Crystal record: HfGeW2O10 (Pmm2)

This crystal was built from SnWO5 (Pmm2; itself made from Ta2O5 by substitution) by replacing Sn by Hf, then replacing 50% of the Hf by Ge in an ordered pattern.

Method
PBEsol: plane-wave DFT (GPAW), gave the structure
HSE06@PBE: hybrid DFT (GPAW), at the PBEsol geometry
PET-OMat-S: machine-learned potential, relaxed for itself
r2SCAN: meta-GGA DFT (VASP), at the PBEsol geometry

Computing times, on virtual CPUs of a shared server
Method | k-points | One run
PBEsol (GPAW) | 7×4×4 | 3.2 min on 8 CPUs
r2SCAN (VASP) | 7×4×4 | not given
HSE06@PBE (GPAW) | 4×2×3 | 4.8 min on 6 CPUs
PET-OMat-S | n/a | under 1 s on 1 CPU
One run is the wall time to compute the 14-atom cell from scratch, at fixed geometry with those k-points, plus any analysis of its bands, orbitals and charges, which differs between methods.

A machine-learned potential finds that this structure, once disturbed, distorts and gains at least 10 meV per atom. Spin-orbit coupling is left out of the properties listed below, though the crystal holds W.

Structure
The crystal is orthorhombic, Pmm2 (No. 25), with a = 3.731 Å, b = 7.366 Å, c = 6.393 Å. Its sites are O 2h (1/2, 0.255, 0.018), 1d (1/2, 1/2, 0.546), 1c (1/2, 0, 0.396), 2g (0, 0.288, 0.321), 1b (0, 1/2, 0.961), 2g (0, 0.177, 0.732), 1a (0, 0, 0.101); Ge 1b (0, 1/2, 0.459); Hf 1a (0, 0, 0.469); W 2g (0, 0.247, 0.000). Hf has 7 O at 1.92 to 2.35 Å; Ge has 4 O at 1.79 to 1.95 Å; W has 6 O at 1.79 to 2.07 Å.

Stability
At 0 K, PET-OMat-S finds it unstable, with imaginary vibration at the zone centre (down to 112i cm⁻¹).

Properties
Property | Method and value
Band gap (eV) | PBEsol gives 0.04, HSE06@PBE gives 1.91, r2SCAN gives 0.45
Formation energy (eV/atom) | PBEsol gives −2.193
Volume per atom (Å³) | PBEsol gives 12.55, PET-OMat-S gives 13.09